NaFeRhF6 (P42nm)

The starting structure is that of LiNiRhF6 (P42nm), with Ni replaced by Fe, and Li replaced by Na.

Method
VASP relaxed the atoms and the lattice in PBE+U, with PBE PAW potentials (F, Na_pv, Fe_pv, Rh_pv), a 520 eV cutoff, Gaussian smearing of 0.05 eV, U = 5.3 eV on Fe d and 5×5×2 k-points along the computed cell's own vectors. r2SCAN was run once at that geometry, with no U, from the same starting spins. The spins are collinear and spin–orbit coupling is left out, so no moment has an orbital part. An atom's moment is the part within a sphere round it, so the atoms' moments needn't add up to the cell's. In a test, such moments on V to Ni lay typically 0.2 to 0.4 μB from measured ordered moments. In a test, a search of spin orders like the one below ended with antiparallel spins for three in four known antiferromagnets, and with parallel ones for seven in eight ferromagnets.

Computing times, on virtual CPUs of a shared server
Method | k-points | Work | Runs | Total CPU time
PBE+U (VASP) | 5×5×2 | 1 cell of 18 atoms, relaxed | 3 | 58 min
r2SCAN (VASP) | 5×5×2 | 1 cell of 18 atoms, fixed geometry | 1 | 52 min
A total includes any relaxation, mostly from another method's geometry, and further runs for band edges, spin states, other properties or references, whose cells and meshes can differ.

The PBE+U formation energy is against the pure elements, each relaxed by the same method but with no U on Fe. It includes the fitted corrections of Wang et al. (2021) that the Materials Project uses: −0.462 eV for each F and −2.256 eV for each Fe. In a test on known compounds, such values lay typically 0.05 eV per atom from measured enthalpies, and over 0.18 in one case of ten. It doesn't show whether the crystal is stable against other compounds.

Structure
The crystal is tetragonal, P42nm (No. 102), with a = 4.906 Å, c = 9.832 Å. These and the sites are of the conventional cell, and the computed one has 18 atoms.

Element | Site | Position | Spin moment in PBE+U (μB) | Spin moment in r2SCAN (μB)
F | 4c | 0.1806, 0.8194, 0.4909 | 0.02 | 0.03
F | 4c | 0.2014, 0.7986, 0.1819 | 0.02 | 0.03
F | 4c | 0.2892, 0.2892, 0.3267 | 0.01 | 0.02
Na | 2a | 0, 0, 0.9998 | 0.00 | 0.00
Fe | 2a | 0, 0, 0.6687 | 3.78 | 3.74
Rh | 2a | 0, 0, 0.3323 | 0.03 | −0.01

Results
Net spin moment of the 18-atom cell: PBE+U gives 8.00 μB, r2SCAN gives 8.01 μB
Formation energy: PBE+U gives −2.395 eV/atom
Volume: PBE+U gives 13.15 Å³ per atom

In PBE+U the state given has parallel spins, and a gap at the computed k-points. Its spins started with sizes of 5 μB on Fe and 1 μB on Rh. The crystal was first relaxed from a start with parallel spins, and one other pattern of signs was then tried at that geometry. The first state is the one given. The other had antiparallel spins that cancel, and lay within 1 meV per atom of Fe of it, above or below. So small a difference leaves the true order open. The relaxation kept the symmetry of the atoms and their starting spins. Any distortions of under 0.02 Å were then averaged out.